Mn3HgSTe3 (P3m1)

This crystal was derived from Cd3HgSTe3 (P3m1; itself made from CdTe by substitution) by replacing Cd by Mn.

PBEsol: plane-wave DFT (VASP), gave the structure
PET-OMat-S: machine-learned potential, relaxed for itself

Computing times, on virtual CPUs of a shared server
Method | k-points | One run
PBEsol (VASP) | 9×9×3 | 4.1 min on 4 CPUs
PET-OMat-S | n/a | under 1 s on 1 CPU
One run is the wall time to compute the 8-atom cell from scratch, at fixed geometry with those k-points, plus any analysis of its bands, orbitals and charges, which differs between methods.

The density of states is a broadened average over interpolated bands, and can be 20% or more from the value at the Fermi level itself. The formation energy's elemental references include antiferromagnetic fcc Mn and the S8 molecule. The spins were started parallel, and another order may lie lower.

The crystal is trigonal (P3m1). Its primitive cell in POSCAR format:
Mn3HgSTe3
1.0
4.3399 0 0
-2.17 3.7585 0
0 0 14.0738
S Mn Te Hg
1 3 3 1
Direct
0.3333 0.6667 0.1956
0.3333 0.6667 0.0283
0.6667 0.3333 0.2231
0.3333 0.6667 0.4866
0.6667 0.3333 0.4192
0.3333 0.6667 0.6758
0.6667 0.3333 0.9599
0.6667 0.3333 0.7613

Property | PBEsol | PET-OMat-S
Formation energy (eV/atom) | −0.017 | −0.167
Spin moment per atom (μB) | 1.83 | n/a
Volume per atom (Å³) | 28.70 | 30.62
Bulk modulus (GPa) | n/a | 34
Density of states at E_F (states/eV per atom) | 0.37 | n/a

It has no band gap in PBEsol, and the states at the Fermi level are mainly Mn d.

At 0 K, PET-OMat-S finds no imaginary vibration in a supercell of 32 atoms.